RbCsGeF6 (P3m1)

RbCsGeF6 was derived from RbKGeF6 (P3m1; itself made from K2PtF6 by substitution) by replacing K by Cs.

PBE: plane-wave DFT (Quantum ESPRESSO), gave the structure
HSE06@PBE: hybrid DFT (GPAW), at the PBE geometry
SevenNet-l3i5: machine-learned potential, relaxed for itself
r2SCAN: meta-GGA DFT (GPAW), at the PBE geometry

Computing times, on virtual CPUs of a shared server
Method | k-points | One run
PBE (Quantum ESPRESSO) | 5×5×6 | not given
r2SCAN (GPAW) | 5×5×6 | 3.4 min on 4 CPUs
HSE06@PBE (GPAW) | 3×3×3 | 1.9 min on 2 CPUs
SevenNet-l3i5 | n/a | under 1 s on 1 CPU
One run is the wall time to compute the 9-atom cell from scratch, at fixed geometry with those k-points, plus any analysis of its bands, orbitals and charges, which differs between methods.

The crystal is trigonal (P3m1). Its primitive cell in extended XYZ format, in Å:
9
Lattice="6.1069 0 0 -3.0535 5.2888 0 0 0 5.2715" pbc="T T T"
F -1.313 4.284 4.295
F 0 2.009 4.295
F 1.313 4.284 4.295
F 1.31 2.769 1.101
F 0 5.039 1.101
F -1.31 2.769 1.101
Cs 3.053 1.763 3.58
Ge 0 3.526 0.059
Rb 0 0 1.261

Ge has 6 F at 1.84 Å.

Property | Method and value
Band gap (eV) | PBE gives 5.84, HSE06@PBE gives 8.10, r2SCAN gives 6.66
Formation energy (eV/atom) | PBE gives −2.784, SevenNet-l3i5 gives −2.800
Volume per atom (Å³) | PBE gives 18.92, SevenNet-l3i5 gives 18.90
Bulk modulus (GPa) | SevenNet-l3i5 gives 13

In PBE the gap is direct; the valence edge is mainly F p.

At 0 K, SevenNet-l3i5 finds no imaginary vibration in a supercell of 72 atoms.